Relaxed structures: Ba2ZrPdO6

One point defect at a time was put into Ba2ZrPdO6: O vacancy; Zr vacancy. The perfect cell has 40 atoms. Its lattice was held, and the atoms relaxed.

Ba2ZrPdO6 (Fm-3m), relaxed in N12 (VASP):
{"group": "Fm-3m", "cell": {"a": 8.134}, "sites": [["Ba", "8c", 0.25, 0.25, 0.25], ["O", "24e", 0, 0, 0.2463], ["Pd", "4a", 0, 0, 0], ["Zr", "4b", 0, 0, 0.5]]}

A neutral O vacancy in Ba2ZrPdO6 (Fm-3m), 40-atom cell, relaxed in r2SCAN (our DFT code):
{"group": "P4mm", "cell": {"a": 8.191, "c": 8.191}, "sites": [["Ba", "4d", 0.2446, 0.2446, 0.2472], ["Ba", "4d", 0.2527, 0.2527, 0.7536], ["O", "1a", 0, 0, 0.2452], ["O", "1a", 0, 0, 0.7543], ["O", "1b", 0.5, 0.5, 0.7329], ["O", "2c", 0, 0.5, 0.2547], ["O", "2c", 0, 0.5, 0.7451], ["O", "4e", 0, 0.2449, 0.9975], ["O", "4e", 0, 0.254, 0.4998], ["O", "4f", 0.2471, 0.5, 0.4862], ["O", "4f", 0.252, 0.5, 0.0137], ["Pd", "1a", 0, 0, 0.9982], ["Pd", "1b", 0.5, 0.5, 0.0273], ["Pd", "2c", 0, 0.5, 0.4966], ["Zr", "1a", 0, 0, 0.5035], ["Zr", "1b", 0.5, 0.5, 0.5056], ["Zr", "2c", 0, 0.5, 0.0015]]}

A neutral O vacancy in Ba2ZrPdO6 (Fm-3m), 40-atom cell, relaxed in PBEsol (our DFT code):
{"group": "P4mm", "cell": {"a": 8.133, "c": 8.133}, "sites": [["Ba", "4d", 0.2446, 0.2446, 0.2469], ["Ba", "4d", 0.253, 0.253, 0.7535], ["O", "1a", 0, 0, 0.245], ["O", "1a", 0, 0, 0.7546], ["O", "1b", 0.5, 0.5, 0.734], ["O", "2c", 0, 0.5, 0.2547], ["O", "2c", 0, 0.5, 0.7448], ["O", "4e", 0, 0.2448, 0.9973], ["O", "4e", 0, 0.2543, 0.4998], ["O", "4f", 0.2468, 0.5, 0.4863], ["O", "4f", 0.2528, 0.5, 0.0142], ["Pd", "1a", 0, 0, 0.9982], ["Pd", "1b", 0.5, 0.5, 0.0276], ["Pd", "2c", 0, 0.5, 0.4967], ["Zr", "1a", 0, 0, 0.5035], ["Zr", "1b", 0.5, 0.5, 0.5042], ["Zr", "2c", 0, 0.5, 0.0015]]}

A neutral O vacancy in Ba2ZrPdO6 (Fm-3m), 40-atom cell, relaxed in N12 (VASP):
{"group": "P4mm", "cell": {"a": 8.134, "c": 8.134}, "sites": [["Ba", "4d", 0.2442, 0.2442, 0.2471], ["Ba", "4d", 0.2529, 0.2529, 0.7537], ["O", "1a", 0, 0, 0.2459], ["O", "1a", 0, 0, 0.7542], ["O", "1b", 0.5, 0.5, 0.7323], ["O", "2c", 0, 0.5, 0.2544], ["O", "2c", 0, 0.5, 0.7458], ["O", "4e", 0, 0.2454, 0.9972], ["O", "4e", 0, 0.2535, 0.5], ["O", "4f", 0.2477, 0.5, 0.4852], ["O", "4f", 0.2516, 0.5, 0.0142], ["Pd", "1a", 0, 0, 0.9983], ["Pd", "1b", 0.5, 0.5, 0.0272], ["Pd", "2c", 0, 0.5, 0.4967], ["Zr", "1a", 0, 0, 0.5043], ["Zr", "1b", 0.5, 0.5, 0.5048], ["Zr", "2c", 0, 0.5, 0.0018]]}

A neutral Zr vacancy in Ba2ZrPdO6 (Fm-3m), 40-atom cell, spin-polarized, relaxed in r2SCAN (our DFT code):
{"group": "Pm-3m", "cell": {"a": 8.191}, "sites": [["Ba", "8g", 0.2564, 0.2564, 0.2564], ["O", "6e", 0, 0, 0.2462], ["O", "6f", 0.232, 0.5, 0.5], ["O", "12h", 0, 0.2544, 0.5], ["Pd", "1a", 0, 0, 0], ["Pd", "3c", 0, 0.5, 0.5], ["Zr", "3d", 0, 0, 0.5]]}

A neutral Zr vacancy in Ba2ZrPdO6 (Fm-3m), 40-atom cell, spin-polarized, relaxed in PBEsol (our DFT code):
{"group": "Pm-3m", "cell": {"a": 8.133}, "sites": [["Ba", "8g", 0.2577, 0.2577, 0.2577], ["O", "6e", 0, 0, 0.2455], ["O", "6f", 0.2341, 0.5, 0.5], ["O", "12h", 0, 0.2546, 0.5], ["Pd", "1a", 0, 0, 0], ["Pd", "3c", 0, 0.5, 0.5], ["Zr", "3d", 0, 0, 0.5]]}

A neutral Zr vacancy in Ba2ZrPdO6 (Fm-3m), 40-atom cell, spin-polarized, relaxed in N12 (VASP):
{"group": "Pm-3m", "cell": {"a": 8.134}, "sites": [["Ba", "8g", 0.2565, 0.2565, 0.2565], ["O", "6e", 0, 0, 0.2465], ["O", "6f", 0.233, 0.5, 0.5], ["O", "12h", 0, 0.2537, 0.5], ["Pd", "1a", 0, 0, 0], ["Pd", "3c", 0, 0.5, 0.5], ["Zr", "3d", 0, 0, 0.5]]}
